Computed properties of Zr3Ge2SiN8 (Imm2)

This crystal was modelled from Sn3Ge2SiN8 (Imm2; itself made from Ge3N4 by substitution) by replacing Sn by Zr.

r2SCAN: meta-GGA DFT (our DFT code), gave the structure
G0W0@PBEsol: many-body GW (VASP), at the r2SCAN geometry
PBEsol: plane-wave DFT (our DFT code), relaxed for itself

Computing times, on virtual CPUs of a shared Intel Xeon server
Method | k-points | One run
r2SCAN (our DFT code) | 6×6×6 | 2.4 min on 2 CPUs
PBEsol (our DFT code) | 6×6×6 | 2.4 min on 1 CPU
mBJ (VASP) | 6×6×6 | not given
MVS (VASP) | 6×6×6 | not given
TPSSh (VASP) | 3×3×3 | not given
HSE06 (our DFT code) | 3×3×3 | 3.1 min on 1 CPU
G0W0@PBEsol (VASP) | 3×3×3 | not given
evGW@r2SCAN (VASP) | 2×2×2 | not given
One run is the wall time to compute the 14-atom cell from scratch, at fixed geometry with those k-points, plus any analysis of its bands, orbitals and charges, which differs between methods.

The G0W0@PBEsol k-mesh misses a band edge, which was reached by a step of 0.20 eV along the r2SCAN bands.

Band gap (eV): r2SCAN gives 1.45, G0W0@PBEsol gives 1.79, PBEsol gives 1.07
Formation energy (eV/atom): r2SCAN gives −0.876, PBEsol gives −0.827
Volume per atom (Å³): r2SCAN gives 11.95, PBEsol gives 11.84
Mean static permittivity: r2SCAN gives 44.1, PBEsol gives 34.8

In r2SCAN the gap is indirect; the valence edge is mainly N p. evGW@r2SCAN tends to overestimate gaps. The self-consistent evGW@r2SCAN in the program VASP gives a band gap of 1.91 eV.

At 0 K, r2SCAN finds no imaginary vibration at the zone centre.

The crystal is orthorhombic (Imm2). Its primitive cell in fractional coordinates:
a, b, c = 6.258, 6.258, 6.258 Å; α, β, γ = 123.78°, 120.43°, 86.42°
N 0.9121 0.1153 0.7968
N 0.8959 0.6259 0.27
N 0.4194 0.6701 0.2506
N 0.4194 0.1688 0.7494
N 0.8813 0.1282 0.2469
N 0.8813 0.6344 0.7531
N 0.3559 0.6259 0.73
N 0.3186 0.1153 0.2032
Si 0.5121 0.5121 0
Ge 0.0922 0.842 0.7498
Ge 0.0922 0.3424 0.2502
Zr 0.6097 0.8709 0.7388
Zr 0.1321 0.8709 0.2612
Zr 0.7277 0.2277 0.5